Crystal record: CsVF5 (Pmc21)

The starting structure is that of RbCrF5 (Pmc21), with Cr replaced by V, and Rb replaced by Cs.

Method
VASP relaxed the atoms and the lattice in PBE+U, with PBE PAW potentials (F, V_pv, Cs_sv), a 520 eV cutoff, Gaussian smearing of 0.05 eV, U = 3.25 eV on V d and 4×3×2 k-points along the computed cell's own vectors. r2SCAN was run once at that geometry, with no U, from the same starting spins. The spins are collinear and spin–orbit coupling is left out, so no moment has an orbital part. An atom's moment is the part within a sphere round it, so the atoms' moments needn't add up to the cell's. In a test, such moments on V to Ni lay typically 0.2 to 0.4 μB from measured ordered moments. In a test, a search of spin orders like the one below ended with antiparallel spins for three in four known antiferromagnets, and with parallel ones for seven in eight ferromagnets.

Computing times, on virtual CPUs of a shared server
Method | k-points | Work | Runs | Total CPU time
PBE+U (VASP) | 4×3×2 | 1 cell of 28 atoms, relaxed | 9 | 9.5 h
r2SCAN (VASP) | 4×3×2 | 1 cell of 28 atoms, fixed geometry | 1 | 2.2 h
A total includes any relaxation, mostly from another method's geometry, and further runs for band edges, spin states, other properties or references, whose cells and meshes can differ.

The PBE+U formation energy is against the pure elements, each relaxed by the same method but with no U on V. It includes the fitted corrections of Wang et al. (2021) that the Materials Project uses: −0.462 eV for each F and −1.700 eV for each V. In a test on known compounds, such values lay typically 0.05 eV per atom from measured enthalpies, and over 0.18 in one case of ten. It doesn't show whether the crystal is stable against other compounds.

Structure
The crystal is orthorhombic (Pmc21). Its 28-atom cell in POSCAR format:
CsVF5
1.0
5.823 0 0
0 8.2326 0
0 0 11.0364
F V Cs
20 4 4
Direct
0.2737 0.54 0.9092
0.7496 0.7125 0.2534
0.2257 0.0393 0.2301
0.7496 0.2875 0.7534
0.5 0.26 0.9537
0.7743 0.9607 0.7301
0.5 0.5388 0.7
0.2257 0.9607 0.7301
0 0.8347 0.0832
0.7743 0.0393 0.2301
0.5 0.4612 0.2
0.7263 0.46 0.4092
0.2504 0.7125 0.2534
0 0.8824 0.4085
0 0.1653 0.5832
0.2504 0.2875 0.7534
0 0.1176 0.9085
0.2737 0.46 0.4092
0.5 0.74 0.4537
0.7263 0.54 0.9092
0 0.8825 0.2443
0.5 0.5842 0.3374
0.5 0.4158 0.8374
0 0.1175 0.7443
0.5 0.8823 0.9762
0.5 0.1177 0.4762
0 0.3713 0.123
0 0.6287 0.623

Spin moments in μB, in the same order of atoms:
PBE+U: 0.01 0.00 0.01 0.00 −0.03 −0.01 −0.02 −0.01 −0.03 0.01 0.02 −0.01 0.00 −0.03 0.03 0.00 0.03 −0.01 0.03 0.01 0.98 −0.98 0.98 −0.98 0.00 0.00 0.00 0.00
r2SCAN: 0.02 0.00 0.02 0.00 −0.03 −0.02 −0.03 −0.02 −0.03 0.02 0.03 −0.02 0.00 −0.03 0.03 0.00 0.03 −0.02 0.03 0.02 0.96 −0.96 0.96 −0.96 0.00 0.00 0.00 0.00

Results
Property | Method and value
Net spin moment of the 28-atom cell | PBE+U gives 0.00 μB, r2SCAN gives 0.00 μB
Formation energy | PBE+U gives −3.182 eV/atom
Volume | PBE+U gives 18.90 Å³ per atom

In PBE+U the state given has antiparallel spins that cancel, and a gap at the computed k-points. Its spins started with sizes of 3 μB on V. The crystal was first relaxed from a start with parallel spins, and two other patterns of signs were then tried at that geometry. The lower lay 4 meV per atom of V below the first state, so it was relaxed in its turn and is the one given. The first had parallel spins, with a net moment of 4.00 μB for this cell. So small a difference leaves the true order open. The relaxation kept the symmetry of the atoms and their starting spins. Any distortions of under 0.02 Å were then averaged out.